Relaxed structures: SrAl2O4

In SrAl2O4, every Al atom was replaced by Sc, Ga or In. Each began in the structure of SrAl2O4, and the atoms and the lattice relaxed within its symmetry.

SrAl2O4 (Pnma), relaxed in HSE06:
{"group": "Pnma", "cell": {"a": 9.209, "b": 2.902, "c": 10.583}, "sites": [["Al", "4c", 0.0635, 0.25, 0.6064], ["Al", "4c", 0.0782, 0.25, 0.1009], ["O", "4c", 0.0258, 0.75, 0.2135], ["O", "4c", 0.0694, 0.25, 0.4274], ["O", "4c", 0.1099, 0.75, 0.985], ["O", "4c", 0.201, 0.75, 0.6434], ["Sr", "4c", 0.243, 0.25, 0.8424]]}

SrAl2O4 (Pnma), relaxed in r2SCAN+D3(BJ)-ATM:
{"group": "Pnma", "cell": {"a": 9.205, "b": 2.9, "c": 10.574}, "sites": [["Al", "4c", 0.0636, 0.25, 0.6066], ["Al", "4c", 0.0784, 0.25, 0.1012], ["O", "4c", 0.0254, 0.75, 0.214], ["O", "4c", 0.0693, 0.25, 0.4274], ["O", "4c", 0.1099, 0.75, 0.9853], ["O", "4c", 0.2016, 0.75, 0.6431], ["Sr", "4c", 0.243, 0.25, 0.8426]]}

SrSc2O4 (Pnma), relaxed in HSE06:
{"group": "Pnma", "cell": {"a": 9.69, "b": 3.181, "c": 11.282}, "sites": [["O", "4c", 0.0221, 0.75, 0.2165], ["O", "4c", 0.0745, 0.25, 0.4265], ["O", "4c", 0.1161, 0.75, 0.9794], ["O", "4c", 0.2071, 0.75, 0.6594], ["Sc", "4c", 0.0691, 0.25, 0.6103], ["Sc", "4c", 0.0788, 0.25, 0.1061], ["Sr", "4c", 0.2445, 0.25, 0.8468]]}

SrSc2O4 (Pnma), relaxed in r2SCAN+D3(BJ)-ATM:
{"group": "Pnma", "cell": {"a": 9.667, "b": 3.179, "c": 11.268}, "sites": [["O", "4c", 0.0216, 0.75, 0.2167], ["O", "4c", 0.0746, 0.25, 0.4261], ["O", "4c", 0.1169, 0.75, 0.9795], ["O", "4c", 0.2077, 0.75, 0.6599], ["Sc", "4c", 0.0701, 0.25, 0.6099], ["Sc", "4c", 0.0786, 0.25, 0.1061], ["Sr", "4c", 0.2448, 0.25, 0.8463]]}

SrGa2O4 (Pnma), relaxed in r2SCAN:
{"group": "Pnma", "cell": {"a": 9.393, "b": 3.025, "c": 10.825}, "sites": [["Ga", "4c", 0.0653, 0.25, 0.6082], ["Ga", "4c", 0.0798, 0.25, 0.1031], ["O", "4c", 0.0254, 0.75, 0.2154], ["O", "4c", 0.0736, 0.25, 0.4272], ["O", "4c", 0.1131, 0.75, 0.9835], ["O", "4c", 0.2027, 0.75, 0.6499], ["Sr", "4c", 0.243, 0.25, 0.844]]}

SrGa2O4 (Pnma), relaxed in r2SCAN+D3(BJ)-ATM:
{"group": "Pnma", "cell": {"a": 9.37, "b": 3.02, "c": 10.802}, "sites": [["Ga", "4c", 0.0655, 0.25, 0.6082], ["Ga", "4c", 0.0798, 0.25, 0.1032], ["O", "4c", 0.0251, 0.75, 0.2155], ["O", "4c", 0.0737, 0.25, 0.4271], ["O", "4c", 0.1133, 0.75, 0.9836], ["O", "4c", 0.203, 0.75, 0.6499], ["Sr", "4c", 0.243, 0.25, 0.844]]}

SrIn2O4 (Pnma), relaxed in HSE06:
{"group": "Pnma", "cell": {"a": 9.844, "b": 3.269, "c": 11.512}, "sites": [["In", "4c", 0.069, 0.25, 0.6116], ["In", "4c", 0.0813, 0.25, 0.1062], ["O", "4c", 0.0233, 0.75, 0.2171], ["O", "4c", 0.0805, 0.25, 0.426], ["O", "4c", 0.1202, 0.75, 0.9788], ["O", "4c", 0.2063, 0.75, 0.666], ["Sr", "4c", 0.2441, 0.25, 0.8477]]}

SrIn2O4 (Pnma), relaxed in PBEsol:
{"group": "Pnma", "cell": {"a": 9.809, "b": 3.276, "c": 11.5}, "sites": [["In", "4c", 0.0701, 0.25, 0.6111], ["In", "4c", 0.0811, 0.25, 0.1062], ["O", "4c", 0.0229, 0.75, 0.2174], ["O", "4c", 0.0814, 0.25, 0.425], ["O", "4c", 0.122, 0.75, 0.9784], ["O", "4c", 0.2067, 0.75, 0.6685], ["Sr", "4c", 0.2442, 0.25, 0.8473]]}

SrIn2O4 (Pnma), relaxed in r2SCAN+D3(BJ)-ATM:
{"group": "Pnma", "cell": {"a": 9.823, "b": 3.27, "c": 11.506}, "sites": [["In", "4c", 0.0698, 0.25, 0.6112], ["In", "4c", 0.0811, 0.25, 0.1062], ["O", "4c", 0.0223, 0.75, 0.2173], ["O", "4c", 0.0805, 0.25, 0.4253], ["O", "4c", 0.1212, 0.75, 0.979], ["O", "4c", 0.2069, 0.75, 0.6668], ["Sr", "4c", 0.2443, 0.25, 0.8473]]}

SrGa2O4 (Pnma), held on the lattice of SrAl2O4, relaxed in HSE06:
{"group": "Pnma", "cell": {"a": 9.21, "b": 2.901, "c": 10.584}, "sites": [["Ga", "4c", 0.0658, 0.25, 0.6089], ["Ga", "4c", 0.0809, 0.25, 0.1037], ["O", "4c", 0.0241, 0.75, 0.2164], ["O", "4c", 0.0753, 0.25, 0.4268], ["O", "4c", 0.115, 0.75, 0.9832], ["O", "4c", 0.2039, 0.75, 0.6504], ["Sr", "4c", 0.2429, 0.25, 0.8431]]}

SrGa2O4 (Pnma), held on the lattice of SrAl2O4, relaxed in PBEsol:
{"group": "Pnma", "cell": {"a": 9.197, "b": 2.914, "c": 10.567}, "sites": [["Ga", "4c", 0.0665, 0.25, 0.6089], ["Ga", "4c", 0.0807, 0.25, 0.104], ["O", "4c", 0.0237, 0.75, 0.2168], ["O", "4c", 0.076, 0.25, 0.4263], ["O", "4c", 0.116, 0.75, 0.983], ["O", "4c", 0.2046, 0.75, 0.6514], ["Sr", "4c", 0.243, 0.25, 0.8432]]}

SrGa2O4 (Pnma), held on the lattice of SrAl2O4, relaxed in r2SCAN:
{"group": "Pnma", "cell": {"a": 9.23, "b": 2.906, "c": 10.6}, "sites": [["Ga", "4c", 0.0658, 0.25, 0.6088], ["Ga", "4c", 0.0809, 0.25, 0.1037], ["O", "4c", 0.0239, 0.75, 0.2165], ["O", "4c", 0.0751, 0.25, 0.4267], ["O", "4c", 0.115, 0.75, 0.9834], ["O", "4c", 0.2041, 0.75, 0.6499], ["Sr", "4c", 0.2429, 0.25, 0.843]]}

SrGa2O4 (Pnma), held on the lattice of SrAl2O4, relaxed in r2SCAN+D3(BJ)-ATM:
{"group": "Pnma", "cell": {"a": 9.205, "b": 2.9, "c": 10.574}, "sites": [["Ga", "4c", 0.066, 0.25, 0.6088], ["Ga", "4c", 0.0809, 0.25, 0.1037], ["O", "4c", 0.0237, 0.75, 0.2167], ["O", "4c", 0.0752, 0.25, 0.4266], ["O", "4c", 0.1151, 0.75, 0.9834], ["O", "4c", 0.2044, 0.75, 0.6498], ["Sr", "4c", 0.2429, 0.25, 0.8429]]}
